Relaxed structures: Al2Se5

Hydrostatic pressure was applied to Al2Se5. The atoms and the lattice relaxed at each pressure.

Al2Se5 (C2/m), relaxed in r2SCAN+D3(BJ) (our DFT code):
{"group": "C2/m", "cell": {"a": 12.762, "b": 3.774, "c": 9.012, "beta": 126.54}, "sites": [["Al", "4i", 0.1268, 0.5, 0.3951], ["Se", "2a", 0, 0, 0], ["Se", "4i", 0.0828, 0.5, 0.8828], ["Se", "4i", 0.1793, 0, 0.5992]]}

Al2Se5 (C2/m), relaxed in rVV10 (VASP):
{"group": "C2/m", "cell": {"a": 12.702, "b": 3.852, "c": 9.11, "beta": 125.98}, "sites": [["Al", "4i", 0.1243, 0.5, 0.3963], ["Se", "2a", 0, 0, 0], ["Se", "4i", 0.0869, 0.5, 0.8827], ["Se", "4i", 0.1787, 0, 0.6014]]}

Al2Se5 (C2/m), relaxed in r2SCAN+rVV10 (our DFT code):
{"group": "C2/m", "cell": {"a": 12.758, "b": 3.779, "c": 9.015, "beta": 126.52}, "sites": [["Al", "4i", 0.1266, 0.5, 0.395], ["Se", "2a", 0, 0, 0], ["Se", "4i", 0.0832, 0.5, 0.8832], ["Se", "4i", 0.1793, 0, 0.5995]]}

Al2Se5 (C2/m), at 1.5 GPa, relaxed in r2SCAN+D3(BJ) (our DFT code):
{"group": "C2/m", "cell": {"a": 12.368, "b": 3.747, "c": 8.751, "beta": 125.88}, "sites": [["Al", "4i", 0.1246, 0.5, 0.395], ["Se", "2a", 0, 0, 0], ["Se", "4i", 0.0897, 0.5, 0.8851], ["Se", "4i", 0.1783, 0, 0.6042]]}

Al2Se5 (C2/m), at 1.5 GPa, relaxed in rVV10 (VASP):
{"group": "C2/m", "cell": {"a": 12.373, "b": 3.824, "c": 8.856, "beta": 125.49}, "sites": [["Al", "4i", 0.1225, 0.5, 0.3965], ["Se", "2a", 0, 0, 0], ["Se", "4i", 0.0931, 0.5, 0.8849], ["Se", "4i", 0.1785, 0, 0.6068]]}

Al2Se5 (C2/m), at 1.5 GPa, relaxed in r2SCAN+rVV10 (our DFT code):
{"group": "C2/m", "cell": {"a": 12.374, "b": 3.753, "c": 8.76, "beta": 125.88}, "sites": [["Al", "4i", 0.1244, 0.5, 0.3951], ["Se", "2a", 0, 0, 0], ["Se", "4i", 0.09, 0.5, 0.8853], ["Se", "4i", 0.1785, 0, 0.6046]]}

Al2Se5 (C2/m), at 1.5 GPa, relaxed in HSE06+D3 (VASP):
{"group": "C2/m", "cell": {"a": 12.493, "b": 3.727, "c": 8.792, "beta": 126.19}, "sites": [["Al", "4i", 0.1255, 0.5, 0.394], ["Se", "2a", 0, 0, 0], ["Se", "4i", 0.0871, 0.5, 0.8864], ["Se", "4i", 0.1788, 0, 0.6035]]}

Al2Se5 (C2/m), at 3 GPa, relaxed in r2SCAN+D3(BJ) (our DFT code):
{"group": "C2/m", "cell": {"a": 12.133, "b": 3.723, "c": 8.58, "beta": 125.53}, "sites": [["Al", "4i", 0.1233, 0.5, 0.3947], ["Se", "2a", 0, 0, 0], ["Se", "4i", 0.0941, 0.5, 0.8867], ["Se", "4i", 0.1778, 0, 0.6075]]}

Al2Se5 (C2/m), at 3 GPa, relaxed in rVV10 (VASP):
{"group": "C2/m", "cell": {"a": 12.165, "b": 3.798, "c": 8.686, "beta": 125.21}, "sites": [["Al", "4i", 0.1215, 0.5, 0.3964], ["Se", "2a", 0, 0, 0], ["Se", "4i", 0.0971, 0.5, 0.8864], ["Se", "4i", 0.1783, 0, 0.6102]]}

Al2Se5 (C2/m), at 3 GPa, relaxed in r2SCAN+rVV10 (our DFT code):
{"group": "C2/m", "cell": {"a": 12.144, "b": 3.729, "c": 8.592, "beta": 125.53}, "sites": [["Al", "4i", 0.1231, 0.5, 0.3949], ["Se", "2a", 0, 0, 0], ["Se", "4i", 0.0943, 0.5, 0.8869], ["Se", "4i", 0.178, 0, 0.6079]]}

Al2Se5 (C2/m), at 3 GPa, relaxed in HSE06+D3 (VASP):
{"group": "C2/m", "cell": {"a": 12.186, "b": 3.703, "c": 8.579, "beta": 125.69}, "sites": [["Al", "4i", 0.1237, 0.5, 0.3936], ["Se", "2a", 0, 0, 0], ["Se", "4i", 0.0929, 0.5, 0.8886], ["Se", "4i", 0.1779, 0, 0.6075]]}

Al2Se5 (C2/m), at 4.5 GPa, relaxed in r2SCAN+D3(BJ) (our DFT code):
{"group": "C2/m", "cell": {"a": 11.964, "b": 3.702, "c": 8.45, "beta": 125.29}, "sites": [["Al", "4i", 0.1224, 0.5, 0.3943], ["Se", "2a", 0, 0, 0], ["Se", "4i", 0.0974, 0.5, 0.888], ["Se", "4i", 0.1773, 0, 0.6099]]}

Al2Se5 (C2/m), at 4.5 GPa, relaxed in rVV10 (VASP):
{"group": "C2/m", "cell": {"a": 12.01, "b": 3.775, "c": 8.555, "beta": 125.02}, "sites": [["Al", "4i", 0.1208, 0.5, 0.396], ["Se", "2a", 0, 0, 0], ["Se", "4i", 0.1001, 0.5, 0.8875], ["Se", "4i", 0.178, 0, 0.6127]]}

Al2Se5 (C2/m), at 4.5 GPa, relaxed in r2SCAN+rVV10 (our DFT code):
{"group": "C2/m", "cell": {"a": 11.977, "b": 3.708, "c": 8.464, "beta": 125.29}, "sites": [["Al", "4i", 0.1223, 0.5, 0.3946], ["Se", "2a", 0, 0, 0], ["Se", "4i", 0.0974, 0.5, 0.8881], ["Se", "4i", 0.1775, 0, 0.6103]]}

Al2Se5 (C2/m), at 4.5 GPa, relaxed in HSE06+D3 (VASP):
{"group": "C2/m", "cell": {"a": 11.981, "b": 3.681, "c": 8.428, "beta": 125.37}, "sites": [["Al", "4i", 0.1226, 0.5, 0.3931], ["Se", "2a", 0, 0, 0], ["Se", "4i", 0.0969, 0.5, 0.8902], ["Se", "4i", 0.1772, 0, 0.6103]]}
